Crystal record: NaTlMnO4 (Cmcm)

The starting structure is that of Na2FeO4 (Cmcm), with Fe replaced by Mn, and the Na on one of its sites replaced by Tl.

VASP relaxed the atoms and the lattice in PBE+U, with PBE PAW potentials (O, Na_pv, Mn_pv, Tl_d), a 520 eV cutoff, Gaussian smearing of 0.05 eV, U = 3.9 eV on Mn d and 5×5×3 k-points along the computed cell's own vectors. r2SCAN was run once at that geometry, with no U, from the same starting spins. The spins are collinear and spin–orbit coupling is left out, so no moment has an orbital part. An atom's moment is the part within a sphere round it, so the atoms' moments needn't add up to the cell's. In a test, such moments on V to Ni lay typically 0.2 to 0.4 μB from measured ordered moments. In a test, a search of spin orders like the one below ended with antiparallel spins for three in four known antiferromagnets, and with parallel ones for seven in eight ferromagnets.

Computing times, on virtual CPUs of a shared server
Method | k-points | Work | Runs | Total CPU time
PBE+U (VASP) | 5×5×3 | 1 cell of 14 atoms, relaxed | 9 | 2 h
r2SCAN (VASP) | 5×5×3 | 1 cell of 14 atoms, fixed geometry | 1 | 17 min
A total includes any relaxation, mostly from another method's geometry, and further runs for band edges, spin states, other properties or references, whose cells and meshes can differ.

A machine-learned potential finds that the relaxed structure, once disturbed, distorts and gains about 11 meV per atom or more. The PBE+U formation energy is against the pure elements, each relaxed by the same method but with no U on Mn. It includes the fitted corrections of Wang et al. (2021) that the Materials Project uses: −0.687 eV for each O and −1.668 eV for each Mn. In a test on known compounds, such values lay typically 0.05 eV per atom from measured enthalpies, and over 0.18 in one case of ten. It doesn't show whether the crystal is stable against other compounds.

The crystal is orthorhombic (Cmcm). Its 14-atom cell in POSCAR format:
NaTlMnO4
1.0
2.9555 -4.7884 0
2.9555 4.7884 0
0 0 7.0683
O Na Mn Tl
8 2 2 2
Direct
0.7288 0.2712 0.4448
0.2712 0.7288 0.9448
0.2712 0.7288 0.5552
0.7288 0.2712 0.0552
0.2015 0.2652 0.25
0.7985 0.7348 0.75
0.7348 0.7985 0.25
0.2652 0.2015 0.75
0.8266 0.1734 0.75
0.1734 0.8266 0.25
0.8422 0.1578 0.25
0.1578 0.8422 0.75
0.5 0.5 0.5
0.5 0.5 0

Spin moments in μB, in the same order of atoms:
PBE+U: −0.09 0.09 0.09 −0.09 −0.05 0.05 −0.05 0.05 0.00 0.00 2.91 −2.91 0.00 0.00
r2SCAN: −0.03 0.03 0.03 −0.03 −0.02 0.02 −0.02 0.02 0.00 0.00 2.54 −2.54 0.00 0.00

Property | Method and value
Net spin moment of the 14-atom cell | PBE+U gives 0.00 μB, r2SCAN gives 0.00 μB
Formation energy | PBE+U gives −1.448 eV/atom
Volume | PBE+U gives 14.29 Å³ per atom

In PBE+U the state given has antiparallel spins that cancel, and a gap at the computed k-points. Its spins started with sizes of 5 μB on Mn. The crystal was first relaxed from a start with parallel spins, and two other patterns of signs were then tried at that geometry. The lower lay 18 meV per atom of Mn below the first state, so it was relaxed in its turn and is the one given. The first had parallel spins, with a net moment of 6.00 μB for this cell. An order that wasn't tried may lie lower. The relaxation kept the symmetry of the atoms and their starting spins. Any distortions of under 0.02 Å were then averaged out.